Relaxed structures: Si7Ge2Sn5

Hydrostatic pressure was applied to Si7Ge2Sn5. The atoms and the lattice relaxed at each pressure.

Si7Ge2Sn5 (R3m), relaxed in SOGGA11 (VASP):
{"group": "R3m", "cell": {"a": 4.156, "c": 71.188}, "sites": [["Ge", "3a", 0, 0, 0.4952], ["Ge", "3a", 0, 0, 0.6043], ["Si", "3a", 0, 0, 0.0376], ["Si", "3a", 0, 0, 0.3214], ["Si", "3a", 0, 0, 0.4617], ["Si", "3a", 0, 0, 0.7537], ["Si", "3a", 0, 0, 0.7865], ["Si", "3a", 0, 0, 0.8955], ["Si", "3a", 0, 0, 0.9282], ["Sn", "3a", 0, 0, 0.0741], ["Sn", "3a", 0, 0, 0.1761], ["Sn", "3a", 0, 0, 0.216], ["Sn", "3a", 0, 0, 0.3579], ["Sn", "3a", 0, 0, 0.6417]]}

Si7Ge2Sn5 (R3m), at 1 GPa, relaxed in r2SCAN (VASP):
{"group": "R3m", "cell": {"a": 4.14, "c": 71.016}, "sites": [["Ge", "3a", 0, 0, 0.496], ["Ge", "3a", 0, 0, 0.6049], ["Si", "3a", 0, 0, 0.0373], ["Si", "3a", 0, 0, 0.3215], ["Si", "3a", 0, 0, 0.4624], ["Si", "3a", 0, 0, 0.7531], ["Si", "3a", 0, 0, 0.786], ["Si", "3a", 0, 0, 0.8952], ["Si", "3a", 0, 0, 0.9281], ["Sn", "3a", 0, 0, 0.0736], ["Sn", "3a", 0, 0, 0.1762], ["Sn", "3a", 0, 0, 0.2158], ["Sn", "3a", 0, 0, 0.3579], ["Sn", "3a", 0, 0, 0.6421]]}

Si7Ge2Sn5 (R3m), at 1 GPa, relaxed in PBEsol (VASP):
{"group": "R3m", "cell": {"a": 4.134, "c": 70.7}, "sites": [["Ge", "3a", 0, 0, 0.3954], ["Ge", "3a", 0, 0, 0.5042], ["Si", "3a", 0, 0, 0.0717], ["Si", "3a", 0, 0, 0.1047], ["Si", "3a", 0, 0, 0.2137], ["Si", "3a", 0, 0, 0.2468], ["Si", "3a", 0, 0, 0.5379], ["Si", "3a", 0, 0, 0.6786], ["Si", "3a", 0, 0, 0.9627], ["Sn", "3a", 0, 0, 0.3581], ["Sn", "3a", 0, 0, 0.6422], ["Sn", "3a", 0, 0, 0.7841], ["Sn", "3a", 0, 0, 0.8237], ["Sn", "3a", 0, 0, 0.9263]]}

Si7Ge2Sn5 (R3m), at 1 GPa, relaxed in SOGGA11 (VASP):
{"group": "R3m", "cell": {"a": 4.136, "c": 70.858}, "sites": [["Ge", "3a", 0, 0, 0.3957], ["Ge", "3a", 0, 0, 0.5049], ["Si", "3a", 0, 0, 0.0717], ["Si", "3a", 0, 0, 0.1045], ["Si", "3a", 0, 0, 0.2134], ["Si", "3a", 0, 0, 0.2462], ["Si", "3a", 0, 0, 0.5384], ["Si", "3a", 0, 0, 0.6785], ["Si", "3a", 0, 0, 0.9623], ["Sn", "3a", 0, 0, 0.3583], ["Sn", "3a", 0, 0, 0.6421], ["Sn", "3a", 0, 0, 0.7841], ["Sn", "3a", 0, 0, 0.8239], ["Sn", "3a", 0, 0, 0.9259]]}

Si7Ge2Sn5 (R3m), at 2 GPa, relaxed in r2SCAN (VASP):
{"group": "R3m", "cell": {"a": 4.121, "c": 70.709}, "sites": [["Ge", "3a", 0, 0, 0.3951], ["Ge", "3a", 0, 0, 0.504], ["Si", "3a", 0, 0, 0.0719], ["Si", "3a", 0, 0, 0.1048], ["Si", "3a", 0, 0, 0.2139], ["Si", "3a", 0, 0, 0.2469], ["Si", "3a", 0, 0, 0.5377], ["Si", "3a", 0, 0, 0.6785], ["Si", "3a", 0, 0, 0.9627], ["Sn", "3a", 0, 0, 0.3579], ["Sn", "3a", 0, 0, 0.6421], ["Sn", "3a", 0, 0, 0.7842], ["Sn", "3a", 0, 0, 0.8238], ["Sn", "3a", 0, 0, 0.9264]]}

Si7Ge2Sn5 (R3m), at 2 GPa, relaxed in PBEsol (VASP):
{"group": "R3m", "cell": {"a": 4.114, "c": 70.38}, "sites": [["Ge", "3a", 0, 0, 0.4958], ["Ge", "3a", 0, 0, 0.6046], ["Si", "3a", 0, 0, 0.0373], ["Si", "3a", 0, 0, 0.3214], ["Si", "3a", 0, 0, 0.4621], ["Si", "3a", 0, 0, 0.7533], ["Si", "3a", 0, 0, 0.7864], ["Si", "3a", 0, 0, 0.8953], ["Si", "3a", 0, 0, 0.9283], ["Sn", "3a", 0, 0, 0.0737], ["Sn", "3a", 0, 0, 0.1763], ["Sn", "3a", 0, 0, 0.2158], ["Sn", "3a", 0, 0, 0.3578], ["Sn", "3a", 0, 0, 0.6419]]}

Si7Ge2Sn5 (R3m), at 2 GPa, relaxed in SOGGA11 (VASP):
{"group": "R3m", "cell": {"a": 4.116, "c": 70.558}, "sites": [["Ge", "3a", 0, 0, 0.495], ["Ge", "3a", 0, 0, 0.6043], ["Si", "3a", 0, 0, 0.0378], ["Si", "3a", 0, 0, 0.3215], ["Si", "3a", 0, 0, 0.4614], ["Si", "3a", 0, 0, 0.7538], ["Si", "3a", 0, 0, 0.7867], ["Si", "3a", 0, 0, 0.8955], ["Si", "3a", 0, 0, 0.9283], ["Sn", "3a", 0, 0, 0.0742], ["Sn", "3a", 0, 0, 0.176], ["Sn", "3a", 0, 0, 0.2158], ["Sn", "3a", 0, 0, 0.3579], ["Sn", "3a", 0, 0, 0.6417]]}

Si7Ge2Sn5 (R3m), at 3 GPa, relaxed in r2SCAN (VASP):
{"group": "R3m", "cell": {"a": 4.103, "c": 70.427}, "sites": [["Ge", "3a", 0, 0, 0.3952], ["Ge", "3a", 0, 0, 0.504], ["Si", "3a", 0, 0, 0.0719], ["Si", "3a", 0, 0, 0.1048], ["Si", "3a", 0, 0, 0.2139], ["Si", "3a", 0, 0, 0.2469], ["Si", "3a", 0, 0, 0.5377], ["Si", "3a", 0, 0, 0.6785], ["Si", "3a", 0, 0, 0.9627], ["Sn", "3a", 0, 0, 0.358], ["Sn", "3a", 0, 0, 0.6422], ["Sn", "3a", 0, 0, 0.7842], ["Sn", "3a", 0, 0, 0.8237], ["Sn", "3a", 0, 0, 0.9264]]}

Si7Ge2Sn5 (R3m), at 3 GPa, relaxed in PBEsol (VASP):
{"group": "R3m", "cell": {"a": 4.096, "c": 70.087}, "sites": [["Ge", "3a", 0, 0, 0.3954], ["Ge", "3a", 0, 0, 0.5042], ["Si", "3a", 0, 0, 0.0716], ["Si", "3a", 0, 0, 0.1047], ["Si", "3a", 0, 0, 0.2136], ["Si", "3a", 0, 0, 0.2467], ["Si", "3a", 0, 0, 0.538], ["Si", "3a", 0, 0, 0.6786], ["Si", "3a", 0, 0, 0.9627], ["Sn", "3a", 0, 0, 0.3581], ["Sn", "3a", 0, 0, 0.6422], ["Sn", "3a", 0, 0, 0.7842], ["Sn", "3a", 0, 0, 0.8237], ["Sn", "3a", 0, 0, 0.9263]]}

Si7Ge2Sn5 (R3m), at 3 GPa, relaxed in SOGGA11 (VASP):
{"group": "R3m", "cell": {"a": 4.098, "c": 70.279}, "sites": [["Ge", "3a", 0, 0, 0.3957], ["Ge", "3a", 0, 0, 0.505], ["Si", "3a", 0, 0, 0.0717], ["Si", "3a", 0, 0, 0.1045], ["Si", "3a", 0, 0, 0.2133], ["Si", "3a", 0, 0, 0.2461], ["Si", "3a", 0, 0, 0.5386], ["Si", "3a", 0, 0, 0.6784], ["Si", "3a", 0, 0, 0.9622], ["Sn", "3a", 0, 0, 0.3583], ["Sn", "3a", 0, 0, 0.642], ["Sn", "3a", 0, 0, 0.7842], ["Sn", "3a", 0, 0, 0.824], ["Sn", "3a", 0, 0, 0.9258]]}

Si7Ge2Sn5 (R3m), at 4 GPa, relaxed in r2SCAN (VASP):
{"group": "R3m", "cell": {"a": 4.086, "c": 70.157}, "sites": [["Ge", "3a", 0, 0, 0.3952], ["Ge", "3a", 0, 0, 0.504], ["Si", "3a", 0, 0, 0.0718], ["Si", "3a", 0, 0, 0.1048], ["Si", "3a", 0, 0, 0.2138], ["Si", "3a", 0, 0, 0.2469], ["Si", "3a", 0, 0, 0.5377], ["Si", "3a", 0, 0, 0.6785], ["Si", "3a", 0, 0, 0.9627], ["Sn", "3a", 0, 0, 0.358], ["Sn", "3a", 0, 0, 0.6422], ["Sn", "3a", 0, 0, 0.7843], ["Sn", "3a", 0, 0, 0.8237], ["Sn", "3a", 0, 0, 0.9264]]}

Si7Ge2Sn5 (R3m), at 4 GPa, relaxed in PBEsol (VASP):
{"group": "R3m", "cell": {"a": 4.079, "c": 69.808}, "sites": [["Ge", "3a", 0, 0, 0.4958], ["Ge", "3a", 0, 0, 0.6046], ["Si", "3a", 0, 0, 0.0373], ["Si", "3a", 0, 0, 0.3214], ["Si", "3a", 0, 0, 0.462], ["Si", "3a", 0, 0, 0.7533], ["Si", "3a", 0, 0, 0.7865], ["Si", "3a", 0, 0, 0.8953], ["Si", "3a", 0, 0, 0.9284], ["Sn", "3a", 0, 0, 0.0737], ["Sn", "3a", 0, 0, 0.1764], ["Sn", "3a", 0, 0, 0.2158], ["Sn", "3a", 0, 0, 0.3578], ["Sn", "3a", 0, 0, 0.6418]]}

Si7Ge2Sn5 (R3m), at 4 GPa, relaxed in SOGGA11 (VASP):
{"group": "R3m", "cell": {"a": 4.081, "c": 70.02}, "sites": [["Ge", "3a", 0, 0, 0.495], ["Ge", "3a", 0, 0, 0.6043], ["Si", "3a", 0, 0, 0.0378], ["Si", "3a", 0, 0, 0.3215], ["Si", "3a", 0, 0, 0.4614], ["Si", "3a", 0, 0, 0.7539], ["Si", "3a", 0, 0, 0.7868], ["Si", "3a", 0, 0, 0.8955], ["Si", "3a", 0, 0, 0.9283], ["Sn", "3a", 0, 0, 0.0741], ["Sn", "3a", 0, 0, 0.1761], ["Sn", "3a", 0, 0, 0.2158], ["Sn", "3a", 0, 0, 0.3579], ["Sn", "3a", 0, 0, 0.6417]]}
